Relaxed structures: Mg2Sc

The amount of Al in Mg2Sc was varied, by putting it in place of one Mg atom in cells of 24 and 6 atoms. In each cell the atoms and the lattice relaxed.

Mg2Sc (P63/mmc), relaxed in LDA (CP2K):
{"group": "P6_3/mmc", "cell": {"a": 3.172, "c": 15.585}, "sites": [["Mg", "4f", "1/3", "2/3", 0.5838], ["Sc", "2c", "1/3", "2/3", 0.25]]}

Al substituting for Mg in Mg2Sc (P63/mmc), 6.25% Al, relaxed in r2SCAN (VASP):
{"group": "P3m1", "cell": {"a": 6.467, "c": 15.453}, "sites": [["Al", "1a", 0, 0, 0.4141], ["Mg", "1a", 0, 0, 0.0858], ["Mg", "1b", "1/3", "2/3", 0.5826], ["Mg", "1b", "1/3", "2/3", 0.917], ["Mg", "3d", 0.0034, 0.5017, 0.4177], ["Mg", "3d", 0.3276, 0.1638, 0.5782], ["Mg", "3d", 0.3341, 0.167, 0.9172], ["Mg", "3d", 0.5011, 0.0022, 0.0843], ["Sc", "1a", 0, 0, 0.7494], ["Sc", "1b", "1/3", "2/3", 0.249], ["Sc", "3d", 0.3295, 0.1647, 0.2557], ["Sc", "3d", 0.5002, 0.0003, 0.7477]]}

Al substituting for Mg in Mg2Sc (P63/mmc), 6.25% Al, relaxed in PBEsol (VASP):
{"group": "P3m1", "cell": {"a": 6.389, "c": 15.473}, "sites": [["Al", "1a", 0, 0, 0.4134], ["Mg", "1a", 0, 0, 0.0861], ["Mg", "1b", "1/3", "2/3", 0.5828], ["Mg", "1b", "1/3", "2/3", 0.9163], ["Mg", "3d", 0.003, 0.5015, 0.4174], ["Mg", "3d", 0.3281, 0.1641, 0.5786], ["Mg", "3d", 0.334, 0.167, 0.9166], ["Mg", "3d", 0.5009, 0.0019, 0.085], ["Sc", "1a", 0, 0, 0.7494], ["Sc", "1b", "1/3", "2/3", 0.2496], ["Sc", "3d", 0.3292, 0.1646, 0.2558], ["Sc", "3d", 0.5001, 0.0002, 0.7474]]}

Al substituting for Mg in Mg2Sc (P63/mmc), 6.25% Al, relaxed in LDA (CP2K):
{"group": "P3m1", "cell": {"a": 6.33, "c": 15.413}, "sites": [["Al", "1a", 0, 0, 0.4114], ["Mg", "1a", 0, 0, 0.0855], ["Mg", "1b", "1/3", "2/3", 0.5829], ["Mg", "1b", "1/3", "2/3", 0.916], ["Mg", "3d", 0.0022, 0.5011, 0.4175], ["Mg", "3d", 0.3278, 0.1639, 0.5784], ["Mg", "3d", 0.334, 0.167, 0.9168], ["Mg", "3d", 0.5006, 0.0013, 0.0862], ["Sc", "1a", 0, 0, 0.7492], ["Sc", "1b", "1/3", "2/3", 0.2504], ["Sc", "3d", 0.3284, 0.1642, 0.2557], ["Sc", "3d", 0.5001, 0.0002, 0.747]]}

Al substituting for Mg in Mg2Sc (P63/mmc), 25% Al, relaxed in r2SCAN (VASP):
6
Lattice="3.2088 0 0 -1.6044 2.7789 0 0 0 15.0949" pbc="T T T"
Mg 1.604 0.926 1.349
Sc 0 1.853 3.996
Al 1.604 0.926 6.287
Mg 0 1.853 8.601
Sc 1.604 0.926 11.208
Mg 0 1.853 13.843

Al substituting for Mg in Mg2Sc (P63/mmc), 25% Al, relaxed in PBEsol (VASP):
6
Lattice="3.1721 0 0 -1.5861 2.7471 0 0 0 15.1124" pbc="T T T"
Mg 1.586 0.916 1.356
Sc 0 1.831 3.993
Al 1.586 0.916 6.282
Mg 0 1.831 8.625
Sc 1.586 0.916 11.227
Mg 0 1.831 13.854

Al substituting for Mg in Mg2Sc (P63/mmc), 25% Al, relaxed in LDA (CP2K):
6
Lattice="3.1404 0 0 -1.5702 2.7197 0 0 0 15.0532" pbc="T T T"
Mg 1.57 0.907 1.358
Sc 0 1.813 3.983
Al 1.57 0.907 6.24
Mg 0 1.813 8.583
Sc 1.57 0.907 11.187
Mg 0 1.813 13.809
